Computed properties of HfVS2Se2 (Cm)

The starting structure is that of HfSe2 (P-3m1), with 1/2 of the Se replaced by S and 1/2 of the Hf replaced by V in one ordered arrangement.

r2SCAN+D3(BJ): meta-GGA DFT (our DFT code), gave the structure
HSE06+D3(BJ): hybrid DFT (our DFT code), at the r2SCAN+D3(BJ) geometry
rVV10: plane-wave DFT (our DFT code), relaxed for itself

Computing times, on virtual CPUs of a shared AMD EPYC server
Method | k-points | One run
r2SCAN+D3(BJ) (our DFT code) | 10×6×10 | 1.9 min on 4 CPUs
r2SCAN+D3(BJ) (VASP) | 10×6×10 | not given
rVV10 (our DFT code) | 10×6×10 | 1.8 min on 2 CPUs
r2SCAN+D3(BJ)-ATM (our DFT code) | 10×6×10 | 1.8 min on 2 CPUs
HSE06+D3(BJ) (our DFT code) | 10×6×10 | 2.7 min on 16 CPUs
HSEsol (our DFT code) | 10×6×10 | 2.6 min on 16 CPUs
One run is the wall time to compute the 6-atom cell from scratch, at fixed geometry with those k-points, plus any analysis of its bands, orbitals and charges, which differs between methods.

r2SCAN+D3(BJ) tends to overstate a metal's moments. The formation energy's elemental references include the S8 molecule. HSE06+D3(BJ) tends to make a metal's bands too wide and its moments too large, so a GGA is often nearer to measurement. The density of states is a broadened average over interpolated bands, and can be 20% or more from the value at the Fermi level itself. Bulk HfVS2Se2 was computed with parallel spins. At its relaxed geometry under rVV10, the lower of two antiparallel starts ends within 15 meV per magnetic atom, so the true order is left open.

The crystal is monoclinic (Cm). Its primitive cell in extended XYZ format, in Å:
6
Lattice="0 3.5221 0 -2.7644 0 5.4389 6.7201 -1.7611 0.0001" pbc="T T T"
S 4.497 1.761 1.27
S 3.128 0 3.793
V 5.28 0 2.683
Se -0.463 0 4.244
Se 0.906 1.761 1.653
Hf 3.857 1.761 5.394

Property | Method and value
Formation energy (eV/atom) | r2SCAN+D3(BJ) gives −1.292, rVV10 gives −1.098
Spin moment per atom (μB) | r2SCAN+D3(BJ) gives 0.18, HSE06+D3(BJ) gives 0.19, rVV10 gives 0.18
Volume per atom (Å³) | r2SCAN+D3(BJ) gives 21.46, rVV10 gives 21.95
Density of states at E_F (states/eV per atom) | r2SCAN+D3(BJ) gives 0.29, HSE06+D3(BJ) gives 0.22, rVV10 gives 0.46

It has no band gap in r2SCAN+D3(BJ), and the states at the Fermi level are mainly V d and Se p. It has none in HSE06+D3(BJ) or HSEsol either.